Relaxed structures: SmMn2Si2

The amount of Mo in strained SmMn2Si2 was varied, by putting it in place of one Mn atom in cells of 25 and 10 atoms. In each cell the atoms and the lattice normal to the strained plane relaxed.

SmMn2Si2 (I4/mmm), under -3% of biaxial strain in the (001) plane (on the ordered crystal's own axes), spin-polarized, relaxed in PBEsol:
{"group": "I4/mmm", "cell": {"a": 3.762, "c": 10.695}, "sites": [["Mn", "4d", 0, 0.5, 0.25], ["Si", "4e", 0, 0, 0.3784], ["Sm", "2a", 0, 0, 0]]}

Mo substituting for Mn in SmMn2Si2 (I4/mmm), under -3% of biaxial strain in the (001) plane (on the ordered crystal's own axes), 10% Mo, spin-polarized, relaxed in PBEsol:
{"group": "I-4", "cell": {"a": 8.411, "c": 10.815}, "sites": [["Mn", "2d", 0, 0.5, 0.75], ["Mn", "8g", 0.0976, 0.2056, 0.2488], ["Mn", "8g", 0.1017, 0.1973, 0.75], ["Mo", "2c", 0, 0.5, 0.25], ["Si", "4e", 0, 0, 0.1223], ["Si", "8g", 0.101, 0.7033, 0.6252], ["Si", "8g", 0.1035, 0.7087, 0.3881], ["Sm", "2b", 0, 0, 0.5], ["Sm", "8g", 0.0969, 0.6991, 0.997]]}

Mo substituting for Mn in SmMn2Si2 (I4/mmm), under -3% of biaxial strain in the (001) plane (on the ordered crystal's own axes), 25% Mo, spin-polarized, relaxed in PBEsol:
10
Lattice="3.7616 -3.7616 0 -3.7616 -3.7616 0 -1.8808 1.8808 -5.4847" pbc="T T T"
Si 0.025 -3.674 -4.217
Si -0.025 -0.088 -4.217
Mn -1.881 -3.762 -2.742
Mo -3.762 -1.881 -2.742
Mn 0 -1.881 -2.742
Mn -1.881 0 -2.742
Si -1.793 -1.855 -1.268
Si 1.793 -1.906 -1.268
Sm -0.036 -3.798 0
Sm -3.726 -3.726 0
